Relaxed structures: SnHfS3

Films of SnHfS3 with (010) faces were cut to different thicknesses. Each has the bulk's composition, and bare surfaces. The in-plane lattice was held at the bulk's, and all atoms relaxed.

SnHfS3 (Pnma), relaxed in PBEsol (GPAW):
{"group": "Pnma", "cell": {"a": 9.122, "b": 3.667, "c": 13.689}, "sites": [["Hf", "4c", 0.1618, 0.25, 0.0485], ["S", "4c", 0.0125, 0.25, 0.8914], ["S", "4c", 0.169, 0.25, 0.4908], ["S", "4c", 0.2303, 0.75, 0.7167], ["Sn", "4c", 0.0393, 0.25, 0.6706]]}

The (010) surface of SnHfS3 (Pnma), 3.7 Å film, relaxed in PBEsol (GPAW):
20
Lattice="13.6885 0 0 0 9.1214 0 0 0 14.8486" pbc="T T F"
S 13.556 3.421 5.962
S 6.977 7.981 5.962
S 5.731 4.048 6.159
S 1.113 8.609 6.159
S 9.279 2.074 6.472
S 11.254 6.635 6.472
Sn 4.909 0.081 7.131
Sn 1.936 4.641 7.131
Hf 0.565 1.543 7.296
Hf 6.279 6.104 7.296
Hf 7.409 3.018 7.553
Hf 13.123 7.578 7.553
Sn 11.753 4.48 7.718
Sn 8.78 9.041 7.718
S 2.435 2.487 8.377
S 4.41 7.048 8.377
S 12.575 0.512 8.69
S 7.957 5.073 8.69
S 6.711 1.14 8.887
S 0.133 5.701 8.887

The (010) surface of SnHfS3 (Pnma), 5.5 Å film, relaxed in PBEsol (GPAW):
30
Lattice="13.6885 0 0 0 9.1214 0 0 0 16.6972" pbc="T T F"
S 7.772 1.476 5.299
S 12.76 6.037 5.299
Sn 0.128 3.709 5.659
Sn 6.716 8.27 5.659
S 0.738 0.761 6.303
S 6.106 5.321 6.303
S 11.604 2.695 6.616
S 8.929 7.256 6.616
Hf 6.883 3.135 6.726
Hf 13.65 7.696 6.726
Sn 8.867 0.06 8.349
Hf 13.161 1.623 8.349
S 5.375 2.282 8.349
S 0.721 3.759 8.349
S 8.593 3.816 8.349
Sn 11.665 4.621 8.349
Hf 7.372 6.184 8.349
S 1.469 6.843 8.349
S 6.123 8.32 8.349
S 11.939 8.377 8.349
Hf 6.883 3.135 9.972
Hf 13.65 7.696 9.972
S 11.604 2.695 10.081
S 8.929 7.256 10.081
S 0.738 0.761 10.394
S 6.106 5.321 10.394
Sn 0.128 3.709 11.038
Sn 6.716 8.27 11.038
S 7.772 1.476 11.398
S 12.76 6.037 11.398

The (010) surface of SnHfS3 (Pnma), 7.4 Å film, relaxed in PBEsol (GPAW):
40
Lattice="13.6885 0 0 0 9.1214 0 0 0 18.5458" pbc="T T F"
S 8.802 1.87 5.709
S 11.731 6.43 5.709
S 5.341 4.473 6.285
S 1.503 9.034 6.285
S 0.164 3.243 6.51
S 6.68 7.804 6.51
Hf 7.226 3.132 6.936
Hf 13.307 7.693 6.936
Sn 2.535 4.436 7.112
Sn 4.31 8.997 7.112
Sn 8.643 0.145 7.566
Sn 11.889 4.706 7.566
Hf 0.801 1.524 8.087
Hf 6.044 6.085 8.087
S 12.254 0.144 8.351
S 8.279 4.704 8.351
S 3.037 2.383 8.51
S 3.808 6.943 8.51
S 6.582 1.541 8.585
S 0.262 6.102 8.585
S 9.881 2.178 10.036
S 13.426 3.02 9.961
S 10.652 6.739 10.036
S 7.107 7.58 9.961
S 5.409 4.417 10.195
S 1.435 8.978 10.195
Hf 7.645 3.036 10.458
Hf 12.888 7.597 10.458
Sn 1.799 4.416 10.98
Sn 5.045 8.976 10.98
Sn 9.379 0.124 11.434
Sn 11.154 4.685 11.434
Hf 0.382 1.428 11.61
Hf 6.462 5.989 11.61
S 7.008 1.318 12.036
S 13.524 5.878 12.036
S 12.186 0.088 12.261
S 8.347 4.648 12.261
S 1.957 2.691 12.837
S 4.887 7.252 12.837
